Relaxed structures: Li3Mg2

Films of Li3Mg2 with (100) faces were cut to different thicknesses. Each has the bulk's composition, and bare surfaces. The in-plane lattice was held at the bulk's, and all atoms relaxed.

The (100) surface of Li3Mg2 (C2/m), 7.2 Å film, relaxed in PBE (VASP):
5
Lattice="4.8034 0 0 0 3.0275 0 0 0 18.6388" pbc="T T F"
Mg 2.402 0.245 6.651
Li 0 1.524 7.903
Li 2.402 2.27 9.319
Li 0 3.017 10.735
Mg 2.402 1.268 11.988

The (100) surface of Li3Mg2 (C2/m), 14.4 Å film, relaxed in PBE (VASP):
10
Lattice="4.8034 0 0 0 3.0275 0 0 0 25.8425" pbc="T T F"
Mg 2.402 0.497 6.849
Li 0 1.902 7.893
Li 2.402 2.254 9.499
Li 0 0.382 10.676
Mg 2.402 1.219 12.263
Mg 0 2.564 13.579
Li 2.402 0.375 15.167
Li 0 1.529 16.343
Li 2.402 1.881 17.95
Mg 0 0.259 18.993

The (100) surface of Li3Mg2 (C2/m), 21.6 Å film, relaxed in PBE (VASP):
15
Lattice="4.8034 0 0 0 3.0275 0 0 0 33.0462" pbc="T T F"
Mg 2.402 0.548 6.889
Li 0 1.965 7.91
Li 2.402 2.253 9.488
Li 0 0.358 10.705
Mg 2.402 1.258 12.238
Mg 0 2.573 13.698
Li 2.402 0.652 15.129
Li 0 1.513 16.523
Li 2.402 2.375 17.917
Mg 0 0.454 19.348
Mg 2.402 1.769 20.808
Li 0 2.669 22.341
Li 2.402 0.773 23.558
Li 0 1.062 25.136
Mg 2.402 2.479 26.157
